Relaxed structures: Sb2Se2Te

In Sb2Se2Te, one Sb atom in 14 was replaced by Fe or Cd. All runs used one cell of 35 atoms, in which the atoms and the lattice relaxed.

Sb2Se2Te (R-3m), relaxed in r2SCAN+rVV10:
{"group": "R-3m", "cell": {"a": 4.118, "c": 29.489}, "sites": [["Sb", "6c", 0, 0, 0.4032], ["Se", "6c", 0, 0, 0.2127], ["Te", "3a", 0, 0, 0]]}

Fe substituting for Sb in Sb2Se2Te (R-3m), 1 in 14, spin-polarized, relaxed in r2SCAN+rVV10:
{"group": "R3", "cell": {"a": 10.84, "c": 29.376}, "sites": [["Fe", "3a", 0, 0, 0.9721], ["Sb", "3a", 0, 0, 0.1697], ["Sb", "9b", 0.0468, 0.2396, 0.8331], ["Sb", "9b", 0.0569, 0.246, 0.6413], ["Sb", "9b", 0.1387, 0.7124, 0.1708], ["Sb", "9b", 0.1396, 0.7137, 0.9758], ["Se", "3a", 0, 0, 0.3602], ["Se", "3a", 0, 0, 0.7816], ["Se", "9b", 0.0421, 0.2382, 0.4514], ["Se", "9b", 0.0423, 0.2138, 0.0189], ["Se", "9b", 0.1401, 0.7141, 0.3596], ["Se", "9b", 0.1439, 0.7175, 0.7844], ["Te", "3a", 0, 0, 0.5716], ["Te", "9b", 0.0485, 0.2388, 0.2379], ["Te", "9b", 0.1505, 0.7115, 0.5752]]}

Fe substituting for Sb in Sb2Se2Te (R-3m), 1 in 14, spin-polarized, relaxed in rVV10:
{"group": "R3", "cell": {"a": 11.11, "c": 29.071}, "sites": [["Fe", "3a", 0, 0, 0.3082], ["Sb", "3a", 0, 0, 0.1183], ["Sb", "9b", 0.0423, 0.8019, 0.7834], ["Sb", "9b", 0.0462, 0.8061, 0.975], ["Sb", "9b", 0.1394, 0.4268, 0.1215], ["Sb", "9b", 0.1451, 0.4211, 0.3094], ["Se", "3a", 0, 0, 0.5072], ["Se", "3a", 0, 0, 0.9226], ["Se", "9b", 0.0482, 0.8079, 0.5898], ["Se", "9b", 0.0497, 0.81, 0.1714], ["Se", "9b", 0.1383, 0.429, 0.5042], ["Se", "9b", 0.1634, 0.4543, 0.9306], ["Te", "3a", 0, 0, 0.7135], ["Te", "9b", 0.0447, 0.8187, 0.377], ["Te", "9b", 0.1435, 0.4277, 0.7144]]}

Cd substituting for Sb in Sb2Se2Te (R-3m), 1 in 14, relaxed in r2SCAN+rVV10:
{"group": "R3", "cell": {"a": 10.849, "c": 29.425}, "sites": [["Cd", "3a", 0, 0, 0.9819], ["Sb", "3a", 0, 0, 0.1676], ["Sb", "9b", 0.046, 0.2386, 0.8333], ["Sb", "9b", 0.0487, 0.2405, 0.6415], ["Sb", "9b", 0.1362, 0.707, 0.1703], ["Sb", "9b", 0.1441, 0.7162, 0.9744], ["Se", "3a", 0, 0, 0.3591], ["Se", "3a", 0, 0, 0.7819], ["Se", "9b", 0.0478, 0.2436, 0.0244], ["Se", "9b", 0.0506, 0.2391, 0.451], ["Se", "9b", 0.1409, 0.7124, 0.3592], ["Se", "9b", 0.1452, 0.7172, 0.7831], ["Te", "3a", 0, 0, 0.5695], ["Te", "9b", 0.0461, 0.2376, 0.2375], ["Te", "9b", 0.1464, 0.7135, 0.572]]}

Cd substituting for Sb in Sb2Se2Te (R-3m), 1 in 14, relaxed in rVV10:
{"group": "R3", "cell": {"a": 11.121, "c": 29.247}, "sites": [["Cd", "3a", 0, 0, 0.9844], ["Sb", "3a", 0, 0, 0.1653], ["Sb", "9b", 0.0465, 0.239, 0.8317], ["Sb", "9b", 0.0484, 0.2402, 0.6433], ["Sb", "9b", 0.1363, 0.7066, 0.1683], ["Sb", "9b", 0.1442, 0.7166, 0.9761], ["Se", "3a", 0, 0, 0.3618], ["Se", "3a", 0, 0, 0.7795], ["Se", "9b", 0.048, 0.2427, 0.0273], ["Se", "9b", 0.0496, 0.2381, 0.4482], ["Se", "9b", 0.1415, 0.7132, 0.362], ["Se", "9b", 0.1446, 0.7162, 0.7801], ["Te", "3a", 0, 0, 0.5696], ["Te", "9b", 0.0462, 0.2376, 0.2375], ["Te", "9b", 0.1468, 0.7133, 0.5719]]}
